Trigonal Mo3Te5Se from first principles

This crystal was derived from PtSe2 (P-3m1) by replacing 83.3% of the Se by Te in an ordered pattern, then replacing Pt by Ti, then replacing Ti by Mo.

Our DFT code relaxed the cell in rVV10, with our DFT code's soft PAW datasets, plane waves to 420 eV, Gaussian smearing of 0.1 eV. That geometry also served for the hybrid HSE06 (our DFT code) and rMS-RPBEl (VASP). A copy was also relaxed with r2SCAN+rVV10 (our DFT code).

Computing times, on virtual CPUs of a shared AMD EPYC server
Method | k-points | One run
rVV10 (our DFT code) | 6×6×6 | 83 s on 1 CPU
r2SCAN+rVV10 (our DFT code) | 6×6×6 | 81 s on 1 CPU
rMS-RPBEl (VASP) | 6×6×6 | not given
HSE06 (our DFT code) | 3×3×3 | 83 s on 2 CPUs
PBEsol+DMFT (w2dynamics) | 6×6×6 | not given
One run is the wall time to compute the 9-atom cell from scratch, at fixed geometry with those k-points, plus any analysis of its bands, orbitals and charges, which differs between methods. DMFT's k-points and times are for primitive cells, which can have fewer atoms, and one run covers its bands and all the iterations of its loop.

Spin-orbit coupling is left out of the properties listed below, though the crystal holds Te. rMS-RPBEl is a regularised meta-GGA “made simple”, meant for molecules on metals. rMS-RPBEl typically makes a semiconductor's gap 0.8 eV too narrow. The geometry comes from the rVV10 functional, which tends to make lattice constants too large, by up to about 3%.

Property | rVV10 | HSE06 | r2SCAN+rVV10 | rMS-RPBEl
Band gap (eV) | 0.24 | 0.74 | 0.45 | 0.32
Formation energy (eV/atom) | −0.163 | n/a | −0.280 | n/a
Volume per atom (Å³) | 26.06 | n/a | 25.31 | n/a
Bulk modulus (GPa) | 40 | n/a | 38 | n/a
Harmonic-mean electron mass (m_e) | n/a | n/a | 2.038 | 1.771
Harmonic-mean hole mass (m_e) | n/a | n/a | 0.66 | 0.59

Dynamical mean-field theory (PBEsol+DMFT in w2dynamics; U = 3.2 eV and J = 0.53 eV on Mo d; a static U of 3 eV on Se p and 2 eV on Te p) describes the paramagnet at 600 K. Such results depend on U and J, and a gap is typically 0.6 eV off. The paramagnet is an insulator, whose states are 61% Mo d just below the gap and 69% just above. It has a gap of about 0.4 eV and no large unscreened d moment.

At 0 K, rVV10 finds no imaginary vibration at the zone centre.

The crystal is trigonal (R3). Its primitive cell in POSCAR format:
Mo3Te5Se
1.0
3.599 0 6.97
-1.7995 3.1169 6.97
-1.7995 -3.1169 6.97
Te Se Mo
5 1 3
Direct
0.1116 0.3982 0.7494
0.4161 0.7782 0.0649
0.7316 0.0828 0.4449
0.905 0.5717 0.2384
0.2638 0.9304 0.5971
0.5812 0.2478 0.9145
0.9312 0.0042 0.0555
0.3375 0.3889 0.2645
0.7222 0.5978 0.6708